Magnetic moments of Cr2Mn2Sb2O9 (P-3c1)

The starting structure is that of Mn4Ta2O9 (P-3c1), with the Mn on one of its sites replaced by Cr, and Ta replaced by Sb.

VASP relaxed the atoms and the lattice in PBE+U, with PBE PAW potentials (O, Cr_pv, Mn_pv, Sb), a 520 eV cutoff, Gaussian smearing of 0.05 eV, U = 3.7 eV on Cr d, U = 3.9 eV on Mn d and 5×5×2 k-points along the computed cell's own vectors. r2SCAN was run once at that geometry, with no U, from the same starting spins. Its potential for Cr has the 3p shell in the core. The spins are collinear and spin–orbit coupling is left out, so no moment has an orbital part. An atom's moment is the part within a sphere round it, so the atoms' moments needn't add up to the cell's. In a test, such moments on V to Ni lay typically 0.2 to 0.4 μB from measured ordered moments. In a test, a search of spin orders like the one below ended with antiparallel spins for three in four known antiferromagnets, and with parallel ones for seven in eight ferromagnets.

Computing times, on virtual CPUs of a shared Intel Xeon server
Method | k-points | Work | Runs | Total CPU time
PBE+U (VASP) | 5×5×2 | 1 cell of 30 atoms, relaxed | 5 | 4 h
r2SCAN (VASP) | 5×5×2 | 1 cell of 30 atoms, fixed geometry | 1 | 77 min
A total includes any relaxation, mostly from another method's geometry, and further runs for band edges, spin states, other properties or references, whose cells and meshes can differ.

A machine-learned potential finds that the relaxed structure, once disturbed, distorts and gains about 40 meV per atom or more. In a metal, r2SCAN tends to overstate moments. The PBE+U formation energy is against the pure elements, each relaxed by the same method but with no U on Cr or Mn. It includes the fitted corrections of Wang et al. (2021) that the Materials Project uses: −0.687 eV for each O, −1.999 eV for each Cr and −1.668 eV for each Mn. In a test on known compounds, such values lay typically 0.05 eV per atom from measured enthalpies, and over 0.18 in one case of ten. It doesn't show whether the crystal is stable against other compounds.

The crystal is trigonal, P-3c1 (No. 165), with a = 5.416 Å, c = 14.107 Å. These and the sites are of the conventional cell, and the computed one has 30 atoms.

Element | Site | Position | Spin moment in PBE+U (μB) | Spin moment in r2SCAN (μB)
O | 6f | 0, 0.2761, 1/4 | 0.01 | −0.01
O | 12g | 0.6367, 0.0173, 0.0798 | −0.07 | −0.12
Cr | 4d | 1/3, 2/3, 0.0085 | 2.96 | 2.85
Mn | 4d | 2/3, 1/3, 0.1984 | 4.59 | 4.47
Sb | 4c | 0, 0, 0.1381 | −0.05 | −0.15

Net spin moment of the 30-atom cell: PBE+U gives 30.37 μB, r2SCAN gives 28.22 μB
Formation energy: PBE+U gives −1.971 eV/atom
Volume: PBE+U gives 11.95 Å³ per atom

In PBE+U the state given has parallel spins, and no gap or one of under 0.1 eV. Its spins started with sizes of 4 μB on Cr and 5 μB on Mn. The crystal was first relaxed from a start with parallel spins, and two other patterns of signs were then tried at that geometry. The first state is the one given. The nearest other had antiparallel spins that cancel, and lay 15 meV per atom of Cr or Mn above it. An order that wasn't tried may lie lower. The relaxation kept the symmetry of the atoms and their starting spins. Any distortions of under 0.02 Å were then averaged out. r2SCAN reached another spin state than PBE+U did.